Orthorhombic Cd5Ga3 from first principles

This crystal was derived from In5Ga3 (P2/m; itself made from In by substitution) by replacing In by Cd.

Method
We optimised the atoms and lattice with plane-wave PBEsol in VASP, keeping the symmetry.

Computing times, on virtual CPUs of a shared server
Method | k-points | One run
PBEsol (VASP) | 12×10×3 | 3.7 min on 1 CPU
One run is the wall time to compute the 8-atom cell from scratch, at fixed geometry with those k-points, plus any analysis of its bands, orbitals and charges, which differs between methods.

The density of states is a broadened average over interpolated bands, and can be 20% or more from the value at the Fermi level itself.

Structure
The crystal is orthorhombic (Pmmm). Its primitive cell in POSCAR format:
Cd5Ga3
1.0
0 0 -3.178
0 4.178 0
12.0786 0 0
Ga Cd
3 5
Direct
0 0 0.7441
0 0 0.2559
0 0 0.5
0.5 0.5 0.8712
0 0 0
0.5 0.5 0.1288
0.5 0.5 0.3762
0.5 0.5 0.6238

Stability
In PBEsol it is unstable against its elements.

Properties
Method | Formation energy (eV/atom) | Volume per atom (Å³) | Density of states at E_F (states/eV per atom)
PBEsol | 0.060 | 20.05 | 0.38

It has no band gap in PBEsol, and the states at the Fermi level are mainly Ga p, Cd p and Cd s. Local-orbital PBE in the program SIESTA disagrees on the volume per atom, giving 21.70 Å³. The machine-learned potential SevenNet-l3i5 has no result, as it relaxes the crystal to another structure.